Trigonal Hg7Se4Te3 from first principles

Hg7Se4Te3 was modelled from Pb7Se4Te3 (R3m; itself made from PbSe by substitution) by replacing Pb by Hg.

r2SCAN: meta-GGA DFT (our DFT code), gave the structure
PBEsol: plane-wave DFT (our DFT code), relaxed for itself
MACE-MPA-0: machine-learned potential, relaxed for itself

Computing times, on virtual CPUs of a shared Intel Xeon server
Method | k-points | One run
r2SCAN (our DFT code) | 8×8×8 | 4.7 min on 4 CPUs
r2SCAN (VASP) | 8×8×8 | not given
PBEsol (our DFT code) | 8×8×8 | 5.5 min on 2 CPUs
SCAN+rVV10 (VASP) | 8×8×8 | not given
HISS (our DFT code) | 4×4×4 | 2.3 min on 8 CPUs
HSE06 (our DFT code) | 4×4×4 | 2.4 min on 8 CPUs
MACE-MPA-0 | n/a | under 1 s on 1 CPU
One run is the wall time to compute the 14-atom cell from scratch, at fixed geometry with those k-points, plus any analysis of its bands, orbitals and charges, which differs between methods.

A machine-learned potential finds that this structure, once disturbed, distorts and gains at least 108 meV per atom. The density of states is a broadened average over interpolated bands, and can be 20% or more from the value at the Fermi level itself.

Method | Formation energy (eV/atom) | Volume per atom (Å³) | Density of states within 0.4 eV of E_F (states/eV per atom)
r2SCAN | −0.084 | 25.59 | 0.41
PBEsol | −0.089 | 24.61 | 0.43
MACE-MPA-0 | −0.047 | 26.72 | n/a

It has no band gap in r2SCAN, and the states at the Fermi level are mainly Te p and Se p. With 10×10×10 k-points in place of 8×8×8, r2SCAN gives a density of states within 0.4 eV of E_F of 0.46 states/eV per atom.

At 0 K, MACE-MPA-0 finds it unstable, with imaginary vibration at the zone centre (down to 72i cm⁻¹).

The crystal is trigonal (R3m). Its primitive cell in extended XYZ format, in Å:
14
Lattice="2.0745 3.5932 0 -2.0745 3.5932 0 0 -2.3955 24.0355" pbc="T T T"
Se 0 2.395 22.499
Se 0 2.395 11.943
Se 0 0 5.015
Se 0 2.395 1.739
Te 0 4.791 19.042
Te 0 0 15.413
Te 0 4.791 8.472
Hg 0 0 0.149
Hg 0 0 20.945
Hg 0 2.395 17.236
Hg 0 4.791 13.546
Hg 0 0 10.287
Hg 0 2.395 6.592
Hg 0 4.791 3.352